Crystal record: IrCo3Ag3Cu (P-4m2)

The starting structure is that of PtNi3 (Pm-3m), with Ni replaced by equal parts of Co and Ag and Pt replaced by equal parts of Ir and Cu in one ordered arrangement.

How was it computed?
Structure relaxed by PBEsol in the program VASP. Relaxed separately: the machine-learned potential PET-OMat-S.

Computing times, on virtual CPUs of a shared Intel Xeon server
Method | k-points | One run
PBEsol (VASP) | 10×10×5 | not given
OFR2 (VASP) | 10×10×5 | not given
LAK (VASP) | 10×10×5 | not given
PET-OMat-S | n/a | under 1 s on 1 CPU
PBEsol+DMFT (w2dynamics) | 12×12×6 | 9 min on 16 CPUs
One run is the wall time to compute the 8-atom cell from scratch, at fixed geometry with those k-points, plus any analysis of its bands, orbitals and charges, which differs between methods. DMFT's k-points and times are for primitive cells, which can have fewer atoms, and one run covers its bands and all the iterations of its loop.

The anisotropy is the energy with the spins across an axis, as a mean over such directions, less that with them along it. Here that axis is the crystal's main axis of symmetry. It is the spin-orbit part alone, with no dipolar or shape energy, for a perfectly ordered crystal at 0 K, from the magnetic force theorem on a finer k-mesh than the one listed (in the first method, 17×17×9). In tests on 17 metals, PBEsol gave the measured sign for 16, but came within a factor of two for only 10. The spins were started parallel, and another order may lie lower.

What does the calculation predict?
Property | Method and value
Formation energy (eV/atom) | PBEsol gives 0.414, PET-OMat-S gives 0.396
Spin moment per atom (μB) | PBEsol gives 0.76
Volume per atom (Å³) | PBEsol gives 13.38, PET-OMat-S gives 14.04
Magnetocrystalline anisotropy (positive for an easy axis), in meV/atom | PBEsol gives 0.073

It has no band gap in PBEsol, and the states at the Fermi level are mainly Co d. In GPAW, PBEsol gives a magnetocrystalline anisotropy (positive for an easy axis) of 0.048 meV/atom. Dynamical mean-field theory (PBEsol+DMFT in w2dynamics; U = 7.3 eV and J = 0.88 eV on Co d) describes the paramagnet at 600 K. Such results depend on U and J. The paramagnet is a bad metal, in which d electrons of Co scatter too strongly to form quasiparticles, so it has no mass enhancement. It has unscreened d moments of up to 1.7 μB.

What is known of its stability?
At 0 K, PET-OMat-S finds almost no stiffness against one strain. In PBEsol it is unstable against its elements.

Where are the atoms?
The crystal is tetragonal (P-4m2). Its primitive cell in JSON:
{"lattice_angstrom": [[3.8519, 0.0, 0.0], [0.0, 3.8519, 0.0], [0.0, 0.0, 7.2165]], "species": ["Co", "Co", "Co", "Cu", "Ag", "Ag", "Ag", "Ir"], "fractional": [[0.5, 0.0, 0.2353], [0.5, 0.5, 0.0], [0.0, 0.5, 0.7647], [0.0, 0.0, 0.0], [0.0, 0.5, 0.2322], [0.5, 0.0, 0.7678], [0.5, 0.5, 0.5], [0.0, 0.0, 0.5]]}